Monoclinic Au3Ag2Zn2 from first principles

The starting structure is a calculated one from the Alexandria database (agm003303590).

Method
Structure relaxed by r2SCAN in our DFT code. Relaxed separately: PBEsol (our DFT code) and the machine-learned potential MACE-MPA-0.

Computing times, on virtual CPUs of a shared AMD EPYC server
Method | k-points | One run
r2SCAN (our DFT code) | 11×11×6 | 2.5 min on 1 CPU
r2SCAN (VASP) | 11×11×6 | not given
PBEsol (our DFT code) | 11×11×6 | 96 s on 1 CPU
r2SCAN+D3(BJ)-ATM+SOC (our DFT code) | 11×11×6 | 91 s on 4 CPUs
HSE06 (our DFT code) | 10×10×6 | 58 s on 12 CPUs
HISS (our DFT code) | 10×10×6 | 69 s on 12 CPUs
MACE-MPA-0 | n/a | under 1 s on 1 CPU
One run is the wall time to compute the 7-atom cell from scratch, at fixed geometry with those k-points, plus any analysis of its bands, orbitals and charges, which differs between methods.

The density of states is a broadened average over interpolated bands, and can be 20% or more from the value at the Fermi level itself.

Properties
Property | Method and value
Formation energy (eV/atom) | r2SCAN gives −0.120, PBEsol gives −0.129, MACE-MPA-0 gives −0.118
Volume per atom (Å³) | r2SCAN gives 16.48, PBEsol gives 16.05, MACE-MPA-0 gives 17.12
Bulk modulus (GPa) | PBEsol gives 137, MACE-MPA-0 gives 95
Density of states at E_F (states/eV per atom) | r2SCAN gives 0.25, PBEsol gives 0.26
Shear modulus (GPa) | PBEsol gives 31, MACE-MPA-0 gives 20
Debye temperature from elasticity (K) | PBEsol gives 199, MACE-MPA-0 gives 161
Highest phonon at Γ (cm⁻¹) | PBEsol gives 168, MACE-MPA-0 gives 147

It has no band gap in r2SCAN. It has none in HSE06 or HISS either.

Stability
At 0 K, PBEsol finds no imaginary vibration at the zone centre.

Structure
data_Au3Ag2Zn2
_symmetry_space_group_name_H-M 'C2/m'
_symmetry_Int_Tables_number 12
_cell_length_a 8.868
_cell_length_b 4.103
_cell_length_c 6.441
_cell_angle_alpha 90
_cell_angle_beta 100.08
_cell_angle_gamma 90
loop_
_atom_site_label
_atom_site_fract_x
_atom_site_fract_y
_atom_site_fract_z
Zn1 0.7123 0 0.157
Ag1 0.422 0 0.2679
Au1 0 0 0
Au2 0.1427 0 0.4317